Relaxed structures: SrWO4

In SrWO4, one W atom in 4 was replaced by Nb or Mo. All runs used one cell of 24 atoms, in which the atoms and the lattice relaxed.

SrWO4 (C2/c), relaxed in PBEsol (Quantum ESPRESSO):
{"group": "C2/c", "cell": {"a": 7.645, "b": 11.818, "c": 5.406, "beta": 134.99}, "sites": [["O", "8f", 0.1451, 0.2089, 0.1592], ["O", "8f", 0.2359, 0.0411, 0.6311], ["Sr", "4e", 0, 0.375, 0.75], ["W", "4e", 0, 0.125, 0.25]]}

SrWO4 (C2/c), relaxed in LAK (VASP):
{"group": "C2/c", "cell": {"a": 7.729, "b": 12.03, "c": 5.465, "beta": 134.99}, "sites": [["O", "8f", 0.1412, 0.2924, 0.1555], ["O", "8f", 0.2357, 0.4577, 0.6271], ["Sr", "4e", 0, 0.125, 0.75], ["W", "4e", 0, 0.3751, 0.25]]}

SrWO4 (C2/c), relaxed in PBE (SIESTA):
{"group": "C2/c", "cell": {"a": 7.763, "b": 12.186, "c": 5.489, "beta": 134.99}, "sites": [["O", "8f", 0.1378, 0.2069, 0.1503], ["O", "8f", 0.2375, 0.0431, 0.6255], ["Sr", "4e", 0, 0.375, 0.75], ["W", "4e", 0, 0.1249, 0.25]]}

Nb substituting for W in SrWO4 (C2/c), 1 in 4, spin-polarized, relaxed in PBEsol (Quantum ESPRESSO):
24
Lattice="5.864 2.7093 -2.7136 5.864 -2.7093 2.7136 0 -5.4097 -5.4181" pbc="T T T"
W 5.866 -5.396 -5.398
Nb 8.788 -2.703 -5.42
O 4.85 -4.143 -4.599
O 6.866 -6.221 -4.155
O 6.857 -0.809 -4.171
O 7.755 -3.57 -4.134
O 1.891 -4.545 -3.993
O 3.952 -6.695 -3.57
O 10.714 -3.971 -3.528
O 3.93 -1.271 -3.503
Sr 5.861 -8.101 -2.712
Sr 8.78 -5.412 -2.707
Sr 5.861 -2.722 -2.702
W 2.939 0.002 -2.711
O 10.752 -1.463 -1.902
O 3.93 1.275 -1.92
O 3.952 -4.128 -1.844
O 1.951 -0.789 -1.436
O 6.866 -4.603 -1.258
O 7.815 -1.916 -1.273
O 6.857 0.814 -1.251
O 4.888 -1.242 -0.807
W 5.866 -5.428 -0.016
Sr 2.952 -2.707 0.002

Nb substituting for W in SrWO4 (C2/c), 1 in 4, spin-polarized, relaxed in PBE (SIESTA):
24
Lattice="6.0622 2.7514 -2.7559 6.0622 -2.7514 2.7559 0 -5.495 -5.504" pbc="T T T"
W 6.063 -5.479 -5.492
Nb 9.083 -2.746 -5.506
W 6.063 -0.012 -5.52
O 5.045 -4.2 -4.717
O 7.068 -6.263 -4.211
O 8.055 -3.573 -4.167
O 7.061 -0.787 -4.224
O 1.993 -4.669 -4.089
O 4.048 -6.831 -3.573
O 11.107 -4.043 -3.539
O 4.038 -1.297 -3.518
Sr 6.06 -8.225 -2.758
Sr 9.083 -5.497 -2.75
W 3.04 0.002 -2.754
Sr 6.06 -2.769 -2.742
O 11.14 -1.471 -1.978
O 4.038 1.301 -1.99
O 4.048 -4.163 -1.927
O 2.042 -0.762 -1.454
O 7.068 -4.731 -1.289
O 8.104 -1.986 -1.298
O 7.061 0.791 -1.284
O 5.077 -1.277 -0.774
Sr 3.046 -2.749 0.002

Mo substituting for W in SrWO4 (C2/c), 1 in 4, relaxed in PBEsol (Quantum ESPRESSO):
24
Lattice="5.9192 2.6999 -2.6998 5.9192 -2.6999 2.6998 0 -5.3999 -5.3998" pbc="T T T"
Sr 5.919 -2.698 -8.097
Sr 2.964 -2.7 -5.4
W 5.919 0 -5.396
O 4.936 -4.117 -4.625
O 6.913 -6.178 -4.124
O 7.9 -3.474 -4.137
O 6.906 -0.776 -4.113
O 1.981 -4.626 -3.963
O 3.944 -6.663 -3.474
O 10.855 -3.983 -3.475
O 3.95 -1.278 -3.48
Mo 2.962 -5.4 -2.7
Sr 5.919 -2.702 -2.703
Sr 8.874 0 -2.7
O 3.944 -4.137 -1.926
O 10.841 -1.421 -1.921
O 3.95 1.277 -1.92
O 1.964 -0.78 -1.423
O 6.913 -4.621 -1.276
O 7.884 -1.92 -1.277
O 6.906 0.776 -1.287
O 4.922 -1.279 -0.779
W 8.877 -2.7 0
W 5.919 0 -0.004

Mo substituting for W in SrWO4 (C2/c), 1 in 4, relaxed in LAK (VASP):
24
Lattice="6.0199 2.7295 -2.7283 6.0199 -2.7295 2.7283 0 -5.461 -5.4585" pbc="T T T"
Sr 6.02 -2.73 -8.184
Sr 3.014 -2.731 -5.458
W 6.019 -0.001 -5.456
O 5.032 -4.167 -4.692
O 7.015 -6.228 -4.17
O 8.049 -3.493 -4.181
O 7.009 -0.767 -4.162
O 2.029 -4.699 -4.006
O 3.996 -6.738 -3.492
O 11.052 -4.025 -3.496
O 4.003 -1.291 -3.497
Mo 3.013 -5.461 -2.73
Sr 6.02 -2.732 -2.732
W 3.009 0 -2.729
Sr 9.026 0 -2.729
O 3.996 -4.183 -1.967
O 11.042 -1.44 -1.962
O 4.003 1.29 -1.96
O 2.014 -0.769 -1.439
O 7.015 -4.694 -1.29
O 8.034 -1.962 -1.29
O 7.009 0.766 -1.295
O 5.022 -1.291 -0.767
W 6.019 0 -0.002

Mo substituting for W in SrWO4 (C2/c), 1 in 4, relaxed in PBE (SIESTA):
24
Lattice="6.1027 2.7415 -2.7415 6.1027 -2.7415 2.7415 0 -5.4824 -5.4825" pbc="T T T"
Sr 3.057 -2.741 -5.483
W 6.103 0 -5.481
O 5.113 -4.172 -4.732
O 7.103 -6.234 -4.178
O 8.165 -3.489 -4.185
O 7.095 -0.748 -4.17
O 2.062 -4.734 -4.039
O 4.043 -6.78 -3.489
O 11.216 -4.052 -3.491
O 4.048 -1.305 -3.494
Mo 3.052 -5.483 -2.741
Sr 6.103 -2.741 -2.742
Sr 9.148 0 -2.741
Sr 6.103 2.741 -2.74
O 4.043 -4.185 -1.993
O 11.203 -1.435 -1.992
O 4.048 1.306 -1.989
O 2.051 -0.752 -1.436
O 7.103 -4.731 -1.304
O 8.154 -1.989 -1.305
O 7.095 0.748 -1.313
O 5.1 -1.306 -0.749
W 9.152 -2.741 0
W 6.103 0 -0.002
